Relaxed structures: Ta2Si

In Ta2Si, one Si atom in 8 was replaced by V or Ir. All runs used one cell of 24 atoms, in which the atoms and the lattice relaxed.

V substituting for Si in Ta2Si (I4/mcm), 1 in 8, relaxed in r2SCAN (our DFT code):
{"group": "I422", "cell": {"a": 8.759, "c": 10.123}, "sites": [["Si", "2b", 0, 0, 0.5], ["Si", "4c", 0, 0.5, 0], ["Si", "4d", 0, 0.5, 0.25], ["Si", "4e", 0, 0, 0.2482], ["Ta", "16k", 0.0878, 0.2495, 0.3764], ["Ta", "16k", 0.0883, 0.2484, 0.8751], ["V", "2a", 0, 0, 0]]}

V substituting for Si in Ta2Si (I4/mcm), 1 in 8, relaxed in PBEsol (our DFT code):
{"group": "I422", "cell": {"a": 8.715, "c": 10.085}, "sites": [["Si", "2b", 0, 0, 0.5], ["Si", "4c", 0, 0.5, 0], ["Si", "4d", 0, 0.5, 0.25], ["Si", "4e", 0, 0, 0.248], ["Ta", "16k", 0.0883, 0.2496, 0.3762], ["Ta", "16k", 0.089, 0.2484, 0.8754], ["V", "2a", 0, 0, 0]]}

V substituting for Si in Ta2Si (I4/mcm), 1 in 8, relaxed in BEEF-vdW (VASP):
{"group": "I422", "cell": {"a": 8.797, "c": 10.168}, "sites": [["Si", "2b", 0, 0, 0.5], ["Si", "4c", 0, 0.5, 0], ["Si", "4d", 0, 0.5, 0.25], ["Si", "4e", 0, 0, 0.2479], ["Ta", "16k", 0.0879, 0.2496, 0.3762], ["Ta", "16k", 0.0887, 0.2487, 0.8753], ["V", "2a", 0, 0, 0]]}

V substituting for Si in Ta2Si (I4/mcm), 1 in 8, relaxed in r2SCAN+SOC (our DFT code):
{"group": "I422", "cell": {"a": 8.759, "c": 10.112}, "sites": [["Si", "2b", 0, 0, 0.5], ["Si", "4c", 0, 0.5, 0], ["Si", "4d", 0, 0.5, 0.25], ["Si", "4e", 0, 0, 0.2482], ["Ta", "16k", 0.0879, 0.2496, 0.3764], ["Ta", "16k", 0.0883, 0.2487, 0.8749], ["V", "2a", 0, 0, 0]]}

V substituting for Si in Ta2Si (I4/mcm), 1 in 8, relaxed in HSE06 (our DFT code):
{"group": "I422", "cell": {"a": 8.758, "c": 10.123}, "sites": [["Si", "2b", 0, 0, 0.5], ["Si", "4c", 0, 0.5, 0], ["Si", "4d", 0, 0.5, 0.25], ["Si", "4e", 0, 0, 0.2478], ["Ta", "16k", 0.0874, 0.2478, 0.8752], ["Ta", "16k", 0.0874, 0.2492, 0.3764], ["V", "2a", 0, 0, 0]]}

Ir substituting for Si in Ta2Si (I4/mcm), 1 in 8, relaxed in r2SCAN (our DFT code):
{"group": "I422", "cell": {"a": 8.783, "c": 10.092}, "sites": [["Ir", "2a", 0, 0, 0], ["Si", "2b", 0, 0, 0.5], ["Si", "4c", 0, 0.5, 0], ["Si", "4d", 0, 0.5, 0.25], ["Si", "4e", 0, 0, 0.2463], ["Ta", "16k", 0.0866, 0.2495, 0.3738], ["Ta", "16k", 0.0908, 0.2516, 0.8745]]}

Ir substituting for Si in Ta2Si (I4/mcm), 1 in 8, relaxed in PBEsol (our DFT code):
{"group": "I422", "cell": {"a": 8.74, "c": 10.061}, "sites": [["Ir", "2a", 0, 0, 0], ["Si", "2b", 0, 0, 0.5], ["Si", "4c", 0, 0.5, 0], ["Si", "4d", 0, 0.5, 0.25], ["Si", "4e", 0, 0, 0.2463], ["Ta", "16k", 0.0869, 0.2496, 0.3737], ["Ta", "16k", 0.0914, 0.2516, 0.8745]]}

Ir substituting for Si in Ta2Si (I4/mcm), 1 in 8, relaxed in BEEF-vdW (VASP):
{"group": "I422", "cell": {"a": 8.821, "c": 10.141}, "sites": [["Ir", "2a", 0, 0, 0], ["Si", "2b", 0, 0, 0.5], ["Si", "4c", 0, 0.5, 0], ["Si", "4d", 0, 0.5, 0.25], ["Si", "4e", 0, 0, 0.2464], ["Ta", "16k", 0.0867, 0.2496, 0.3738], ["Ta", "16k", 0.0911, 0.252, 0.8745]]}

Ir substituting for Si in Ta2Si (I4/mcm), 1 in 8, relaxed in r2SCAN+SOC (our DFT code):
{"group": "I422", "cell": {"a": 8.779, "c": 10.092}, "sites": [["Ir", "2a", 0, 0, 0], ["Si", "2b", 0, 0, 0.5], ["Si", "4c", 0, 0.5, 0], ["Si", "4d", 0, 0.5, 0.25], ["Si", "4e", 0, 0, 0.2463], ["Ta", "16k", 0.0866, 0.2496, 0.3739], ["Ta", "16k", 0.0907, 0.2518, 0.8746]]}

Ir substituting for Si in Ta2Si (I4/mcm), 1 in 8, relaxed in HSE06 (our DFT code):
{"group": "I422", "cell": {"a": 8.784, "c": 10.08}, "sites": [["Ir", "2a", 0, 0, 0], ["Si", "2b", 0, 0, 0.5], ["Si", "4c", 0, 0.5, 0], ["Si", "4d", 0, 0.5, 0.25], ["Si", "4e", 0, 0, 0.2455], ["Ta", "16k", 0.0862, 0.2492, 0.3736], ["Ta", "16k", 0.0905, 0.251, 0.8748]]}
